Relaxed structures: Ga8Te5S3

In Ga8Te5S3, one S atom in 9 (site 2 of 3) was replaced by N, Se or Sb. All runs used one cell of 48 atoms, in which the atoms and the lattice relaxed.

Ga8Te5S3 (P3m1), relaxed in r2SCAN+D3(BJ):
{"group": "P3m1", "cell": {"a": 3.901, "c": 32.759}, "sites": [["Ga", "1b", "1/3", "2/3", 0.336], ["Ga", "1b", "1/3", "2/3", 0.4107], ["Ga", "1b", "1/3", "2/3", 0.8457], ["Ga", "1b", "1/3", "2/3", 0.9199], ["Ga", "1c", "2/3", "1/3", 0.0914], ["Ga", "1c", "2/3", "1/3", 0.1652], ["Ga", "1c", "2/3", "1/3", 0.5818], ["Ga", "1c", "2/3", "1/3", 0.6555], ["S", "1c", "2/3", "1/3", 0.3083], ["S", "1c", "2/3", "1/3", 0.4385], ["S", "1c", "2/3", "1/3", 0.9478], ["Te", "1b", "1/3", "2/3", 0.0509], ["Te", "1b", "1/3", "2/3", 0.2058], ["Te", "1b", "1/3", "2/3", 0.5413], ["Te", "1b", "1/3", "2/3", 0.6962], ["Te", "1c", "2/3", "1/3", 0.8052]]}

Ga8Te5S3 (P3m1), relaxed in rVV10:
{"group": "P3m1", "cell": {"a": 3.995, "c": 32.587}, "sites": [["Ga", "1b", "1/3", "2/3", 0.3348], ["Ga", "1b", "1/3", "2/3", 0.4115], ["Ga", "1b", "1/3", "2/3", 0.845], ["Ga", "1b", "1/3", "2/3", 0.9212], ["Ga", "1c", "2/3", "1/3", 0.0906], ["Ga", "1c", "2/3", "1/3", 0.1663], ["Ga", "1c", "2/3", "1/3", 0.5806], ["Ga", "1c", "2/3", "1/3", 0.6563], ["S", "1c", "2/3", "1/3", 0.3066], ["S", "1c", "2/3", "1/3", 0.4397], ["S", "1c", "2/3", "1/3", 0.9495], ["Te", "1b", "1/3", "2/3", 0.0492], ["Te", "1b", "1/3", "2/3", 0.2077], ["Te", "1b", "1/3", "2/3", 0.5393], ["Te", "1b", "1/3", "2/3", 0.698], ["Te", "1c", "2/3", "1/3", 0.8036]]}

Ga8Te5S3 (P3m1), relaxed in r2SCAN+rVV10:
{"group": "P3m1", "cell": {"a": 3.902, "c": 32.755}, "sites": [["Ga", "1b", "1/3", "2/3", 0.0915], ["Ga", "1b", "1/3", "2/3", 0.1653], ["Ga", "1b", "1/3", "2/3", 0.5817], ["Ga", "1b", "1/3", "2/3", 0.6555], ["Ga", "1c", "2/3", "1/3", 0.3359], ["Ga", "1c", "2/3", "1/3", 0.4106], ["Ga", "1c", "2/3", "1/3", 0.8457], ["Ga", "1c", "2/3", "1/3", 0.9199], ["S", "1b", "1/3", "2/3", 0.3081], ["S", "1b", "1/3", "2/3", 0.4386], ["S", "1b", "1/3", "2/3", 0.9479], ["Te", "1b", "1/3", "2/3", 0.8051], ["Te", "1c", "2/3", "1/3", 0.0509], ["Te", "1c", "2/3", "1/3", 0.206], ["Te", "1c", "2/3", "1/3", 0.5411], ["Te", "1c", "2/3", "1/3", 0.6963]]}

Ga8Te5S3 (P3m1), relaxed in HSE06+D3(BJ):
{"group": "P3m1", "cell": {"a": 3.862, "c": 31.864}, "sites": [["Ga", "1b", "1/3", "2/3", 0.3428], ["Ga", "1b", "1/3", "2/3", 0.4185], ["Ga", "1b", "1/3", "2/3", 0.8342], ["Ga", "1b", "1/3", "2/3", 0.9099], ["Ga", "1c", "2/3", "1/3", 0.0797], ["Ga", "1c", "2/3", "1/3", 0.1559], ["Ga", "1c", "2/3", "1/3", 0.588], ["Ga", "1c", "2/3", "1/3", 0.6647], ["S", "1b", "1/3", "2/3", 0.0509], ["S", "1b", "1/3", "2/3", 0.5592], ["S", "1b", "1/3", "2/3", 0.6933], ["Te", "1b", "1/3", "2/3", 0.1979], ["Te", "1c", "2/3", "1/3", 0.3007], ["Te", "1c", "2/3", "1/3", 0.4603], ["Te", "1c", "2/3", "1/3", 0.7923], ["Te", "1c", "2/3", "1/3", 0.9518]]}

N substituting for S (site 2 of 3) in Ga8Te5S3 (P3m1), 1 in 9, relaxed in r2SCAN+D3(BJ):
{"group": "P31m", "cell": {"a": 6.715, "c": 32.271}, "sites": [["Ga", "1a", 0, 0, 0.0954], ["Ga", "1a", 0, 0, 0.1701], ["Ga", "1a", 0, 0, 0.5779], ["Ga", "1a", 0, 0, 0.6528], ["Ga", "2b", "1/3", "2/3", 0.0961], ["Ga", "2b", "1/3", "2/3", 0.171], ["Ga", "2b", "1/3", "2/3", 0.5781], ["Ga", "2b", "1/3", "2/3", 0.6529], ["Ga", "3c", 0, 0.2826, 0.3302], ["Ga", "3c", 0, 0.3278, 0.4065], ["Ga", "3c", 0, 0.3333, 0.846], ["Ga", "3c", 0, 0.3333, 0.9213], ["N", "1a", 0, 0, 0.3143], ["S", "1a", 0, 0, 0.439], ["S", "1a", 0, 0, 0.9501], ["S", "2b", "1/3", "2/3", 0.3077], ["S", "2b", "1/3", "2/3", 0.4348], ["S", "2b", "1/3", "2/3", 0.9501], ["Te", "1a", 0, 0, 0.8046], ["Te", "2b", "1/3", "2/3", 0.8046], ["Te", "3c", 0, 0.3314, 0.2121], ["Te", "3c", 0, 0.3331, 0.6946], ["Te", "3c", 0, 0.3338, 0.5367], ["Te", "3c", 0, 0.3343, 0.0543]]}

N substituting for S (site 2 of 3) in Ga8Te5S3 (P3m1), 1 in 9, relaxed in rVV10:
{"group": "P31m", "cell": {"a": 6.873, "c": 32.231}, "sites": [["Ga", "1a", 0, 0, 0.0941], ["Ga", "1a", 0, 0, 0.1705], ["Ga", "1a", 0, 0, 0.577], ["Ga", "1a", 0, 0, 0.6536], ["Ga", "2b", "1/3", "2/3", 0.095], ["Ga", "2b", "1/3", "2/3", 0.1716], ["Ga", "2b", "1/3", "2/3", 0.5773], ["Ga", "2b", "1/3", "2/3", 0.6538], ["Ga", "3c", 0, 0.2822, 0.3295], ["Ga", "3c", 0, 0.328, 0.4076], ["Ga", "3c", 0, 0.3333, 0.8452], ["Ga", "3c", 0, 0.3333, 0.9222], ["N", "1a", 0, 0, 0.3133], ["S", "1a", 0, 0, 0.4409], ["S", "1a", 0, 0, 0.9514], ["S", "2b", "1/3", "2/3", 0.3066], ["S", "2b", "1/3", "2/3", 0.4368], ["S", "2b", "1/3", "2/3", 0.9514], ["Te", "1a", 0, 0, 0.803], ["Te", "2b", "1/3", "2/3", 0.803], ["Te", "3c", 0, 0.3311, 0.2134], ["Te", "3c", 0, 0.3331, 0.6964], ["Te", "3c", 0, 0.3339, 0.5352], ["Te", "3c", 0, 0.3345, 0.0523]]}

N substituting for S (site 2 of 3) in Ga8Te5S3 (P3m1), 1 in 9, relaxed in r2SCAN+rVV10:
{"group": "P31m", "cell": {"a": 6.716, "c": 32.268}, "sites": [["Ga", "1a", 0, 0, 0.0954], ["Ga", "1a", 0, 0, 0.1702], ["Ga", "1a", 0, 0, 0.5778], ["Ga", "1a", 0, 0, 0.6527], ["Ga", "2b", "1/3", "2/3", 0.0962], ["Ga", "2b", "1/3", "2/3", 0.1712], ["Ga", "2b", "1/3", "2/3", 0.578], ["Ga", "2b", "1/3", "2/3", 0.6528], ["Ga", "3c", 0, 0.2825, 0.3301], ["Ga", "3c", 0, 0.3278, 0.4064], ["Ga", "3c", 0, 0.3333, 0.8461], ["Ga", "3c", 0, 0.3333, 0.9214], ["N", "1a", 0, 0, 0.314], ["S", "1a", 0, 0, 0.439], ["S", "1a", 0, 0, 0.9504], ["S", "2b", "1/3", "2/3", 0.3075], ["S", "2b", "1/3", "2/3", 0.4348], ["S", "2b", "1/3", "2/3", 0.9503], ["Te", "1a", 0, 0, 0.8046], ["Te", "2b", "1/3", "2/3", 0.8046], ["Te", "3c", 0, 0.3312, 0.2124], ["Te", "3c", 0, 0.3331, 0.6946], ["Te", "3c", 0, 0.3338, 0.5364], ["Te", "3c", 0, 0.3345, 0.0543]]}

Se substituting for S (site 2 of 3) in Ga8Te5S3 (P3m1), 1 in 9, relaxed in r2SCAN+D3(BJ):
{"group": "P31m", "cell": {"a": 6.768, "c": 32.83}, "sites": [["Ga", "1a", 0, 0, 0.0907], ["Ga", "1a", 0, 0, 0.1643], ["Ga", "1a", 0, 0, 0.5825], ["Ga", "1a", 0, 0, 0.6561], ["Ga", "2b", "1/3", "2/3", 0.0905], ["Ga", "2b", "1/3", "2/3", 0.164], ["Ga", "2b", "1/3", "2/3", 0.5823], ["Ga", "2b", "1/3", "2/3", 0.6559], ["Ga", "3c", 0, 0.3333, 0.8456], ["Ga", "3c", 0, 0.3333, 0.9196], ["Ga", "3c", 0, 0.3353, 0.4116], ["Ga", "3c", 0, 0.3411, 0.3372], ["S", "1a", 0, 0, 0.4385], ["S", "1a", 0, 0, 0.9473], ["S", "2b", "1/3", "2/3", 0.309], ["S", "2b", "1/3", "2/3", 0.4397], ["S", "2b", "1/3", "2/3", 0.9473], ["Se", "1a", 0, 0, 0.3053], ["Te", "1a", 0, 0, 0.8053], ["Te", "2b", "1/3", "2/3", 0.8053], ["Te", "3c", 0, 0.333, 0.0502], ["Te", "3c", 0, 0.3331, 0.542], ["Te", "3c", 0, 0.3335, 0.6965], ["Te", "3c", 0, 0.334, 0.2046]]}

Se substituting for S (site 2 of 3) in Ga8Te5S3 (P3m1), 1 in 9, relaxed in rVV10:
{"group": "P31m", "cell": {"a": 6.931, "c": 32.666}, "sites": [["Ga", "1a", 0, 0, 0.0899], ["Ga", "1a", 0, 0, 0.1654], ["Ga", "1a", 0, 0, 0.5814], ["Ga", "1a", 0, 0, 0.6569], ["Ga", "2b", "1/3", "2/3", 0.0895], ["Ga", "2b", "1/3", "2/3", 0.1651], ["Ga", "2b", "1/3", "2/3", 0.5813], ["Ga", "2b", "1/3", "2/3", 0.6568], ["Ga", "3c", 0, 0.3333, 0.8448], ["Ga", "3c", 0, 0.3333, 0.9209], ["Ga", "3c", 0, 0.3355, 0.4126], ["Ga", "3c", 0, 0.3416, 0.3361], ["S", "1a", 0, 0, 0.4396], ["S", "1a", 0, 0, 0.949], ["S", "2b", "1/3", "2/3", 0.3074], ["S", "2b", "1/3", "2/3", 0.4411], ["S", "2b", "1/3", "2/3", 0.949], ["Se", "1a", 0, 0, 0.3034], ["Te", "1a", 0, 0, 0.8036], ["Te", "2b", "1/3", "2/3", 0.8036], ["Te", "3c", 0, 0.3329, 0.0485], ["Te", "3c", 0, 0.333, 0.5402], ["Te", "3c", 0, 0.3335, 0.6984], ["Te", "3c", 0, 0.3341, 0.2065]]}

Se substituting for S (site 2 of 3) in Ga8Te5S3 (P3m1), 1 in 9, relaxed in r2SCAN+rVV10:
{"group": "P31m", "cell": {"a": 6.769, "c": 32.821}, "sites": [["Ga", "1a", 0, 0, 0.0908], ["Ga", "1a", 0, 0, 0.1645], ["Ga", "1a", 0, 0, 0.5823], ["Ga", "1a", 0, 0, 0.6559], ["Ga", "2b", "1/3", "2/3", 0.0905], ["Ga", "2b", "1/3", "2/3", 0.1642], ["Ga", "2b", "1/3", "2/3", 0.5822], ["Ga", "2b", "1/3", "2/3", 0.6559], ["Ga", "3c", 0, 0.3333, 0.9196], ["Ga", "3c", 0, 0.3334, 0.8455], ["Ga", "3c", 0, 0.3352, 0.4117], ["Ga", "3c", 0, 0.3412, 0.3371], ["S", "1a", 0, 0, 0.4386], ["S", "1a", 0, 0, 0.9475], ["S", "2b", "1/3", "2/3", 0.3089], ["S", "2b", "1/3", "2/3", 0.4398], ["S", "2b", "1/3", "2/3", 0.9475], ["Se", "1a", 0, 0, 0.3052], ["Te", "1a", 0, 0, 0.8051], ["Te", "2b", "1/3", "2/3", 0.8051], ["Te", "3c", 0, 0.333, 0.0502], ["Te", "3c", 0, 0.3332, 0.5418], ["Te", "3c", 0, 0.3334, 0.6965], ["Te", "3c", 0, 0.3341, 0.2048]]}

Se substituting for S (site 2 of 3) in Ga8Te5S3 (P3m1), 1 in 9, relaxed in HSE06+D3(BJ):
{"group": "P31m", "cell": {"a": 6.7, "c": 31.927}, "sites": [["Ga", "1a", 0, 0, 0.0896], ["Ga", "1a", 0, 0, 0.1652], ["Ga", "1a", 0, 0, 0.5821], ["Ga", "1a", 0, 0, 0.6577], ["Ga", "2b", "1/3", "2/3", 0.0892], ["Ga", "2b", "1/3", "2/3", 0.1647], ["Ga", "2b", "1/3", "2/3", 0.582], ["Ga", "2b", "1/3", "2/3", 0.6576], ["Ga", "3c", 0, 0.3334, 0.9201], ["Ga", "3c", 0, 0.3334, 0.844], ["Ga", "3c", 0, 0.3353, 0.413], ["Ga", "3c", 0, 0.3413, 0.3365], ["S", "1a", 0, 0, 0.4408], ["S", "1a", 0, 0, 0.9487], ["S", "2b", "1/3", "2/3", 0.3074], ["S", "2b", "1/3", "2/3", 0.442], ["S", "2b", "1/3", "2/3", 0.9487], ["Se", "1a", 0, 0, 0.3037], ["Te", "1a", 0, 0, 0.8022], ["Te", "2b", "1/3", "2/3", 0.8022], ["Te", "3c", 0, 0.3328, 0.0476], ["Te", "3c", 0, 0.3331, 0.5404], ["Te", "3c", 0, 0.3334, 0.6995], ["Te", "3c", 0, 0.3345, 0.2066]]}

Sb substituting for S (site 2 of 3) in Ga8Te5S3 (P3m1), 1 in 9, spin-polarized, relaxed in r2SCAN+D3(BJ):
{"group": "P31m", "cell": {"a": 6.8, "c": 32.583}, "sites": [["Ga", "1a", 0, 0, 0.0908], ["Ga", "1a", 0, 0, 0.165], ["Ga", "1a", 0, 0, 0.5813], ["Ga", "1a", 0, 0, 0.6555], ["Ga", "2b", "1/3", "2/3", 0.0905], ["Ga", "2b", "1/3", "2/3", 0.1648], ["Ga", "2b", "1/3", "2/3", 0.5811], ["Ga", "2b", "1/3", "2/3", 0.6553], ["Ga", "3c", 0, 0.3333, 0.8451], ["Ga", "3c", 0, 0.3333, 0.9197], ["Ga", "3c", 0, 0.3367, 0.4125], ["Ga", "3c", 0, 0.3456, 0.3369], ["S", "1a", 0, 0, 0.4398], ["S", "1a", 0, 0, 0.9474], ["S", "2b", "1/3", "2/3", 0.3113], ["S", "2b", "1/3", "2/3", 0.4418], ["S", "2b", "1/3", "2/3", 0.9474], ["Sb", "1a", 0, 0, 0.3004], ["Te", "1a", 0, 0, 0.8048], ["Te", "2b", "1/3", "2/3", 0.8048], ["Te", "3c", 0, 0.333, 0.0503], ["Te", "3c", 0, 0.3331, 0.541], ["Te", "3c", 0, 0.3336, 0.696], ["Te", "3c", 0, 0.3337, 0.2053]]}

Sb substituting for S (site 2 of 3) in Ga8Te5S3 (P3m1), 1 in 9, spin-polarized, relaxed in rVV10:
{"group": "P31m", "cell": {"a": 6.955, "c": 32.584}, "sites": [["Ga", "1a", 0, 0, 0.0892], ["Ga", "1a", 0, 0, 0.1649], ["Ga", "1a", 0, 0, 0.5806], ["Ga", "1a", 0, 0, 0.6565], ["Ga", "2b", "1/3", "2/3", 0.0888], ["Ga", "2b", "1/3", "2/3", 0.1647], ["Ga", "2b", "1/3", "2/3", 0.5805], ["Ga", "2b", "1/3", "2/3", 0.6563], ["Ga", "3c", 0, 0.3333, 0.8441], ["Ga", "3c", 0, 0.3333, 0.9204], ["Ga", "3c", 0, 0.3372, 0.4143], ["Ga", "3c", 0, 0.3434, 0.337], ["S", "1a", 0, 0, 0.4422], ["S", "1a", 0, 0, 0.9485], ["S", "2b", "1/3", "2/3", 0.3111], ["S", "2b", "1/3", "2/3", 0.4444], ["S", "2b", "1/3", "2/3", 0.9485], ["Sb", "1a", 0, 0, 0.2987], ["Te", "1a", 0, 0, 0.803], ["Te", "2b", "1/3", "2/3", 0.8031], ["Te", "3c", 0, 0.3328, 0.0478], ["Te", "3c", 0, 0.3332, 0.5397], ["Te", "3c", 0, 0.3335, 0.6979], ["Te", "3c", 0, 0.334, 0.206]]}

Sb substituting for S (site 2 of 3) in Ga8Te5S3 (P3m1), 1 in 9, spin-polarized, relaxed in r2SCAN+rVV10:
{"group": "P31m", "cell": {"a": 6.801, "c": 32.575}, "sites": [["Ga", "1a", 0, 0, 0.0909], ["Ga", "1a", 0, 0, 0.1651], ["Ga", "1a", 0, 0, 0.5811], ["Ga", "1a", 0, 0, 0.6554], ["Ga", "2b", "1/3", "2/3", 0.0905], ["Ga", "2b", "1/3", "2/3", 0.1649], ["Ga", "2b", "1/3", "2/3", 0.5811], ["Ga", "2b", "1/3", "2/3", 0.6554], ["Ga", "3c", 0, 0.3333, 0.8451], ["Ga", "3c", 0, 0.3333, 0.9198], ["Ga", "3c", 0, 0.3368, 0.4125], ["Ga", "3c", 0, 0.3458, 0.3369], ["S", "1a", 0, 0, 0.44], ["S", "1a", 0, 0, 0.9476], ["S", "2b", "1/3", "2/3", 0.3111], ["S", "2b", "1/3", "2/3", 0.4419], ["S", "2b", "1/3", "2/3", 0.9476], ["Sb", "1a", 0, 0, 0.3003], ["Te", "1a", 0, 0, 0.8047], ["Te", "2b", "1/3", "2/3", 0.8047], ["Te", "3c", 0, 0.3329, 0.0502], ["Te", "3c", 0, 0.3333, 0.5408], ["Te", "3c", 0, 0.3334, 0.6961], ["Te", "3c", 0, 0.3337, 0.2055]]}
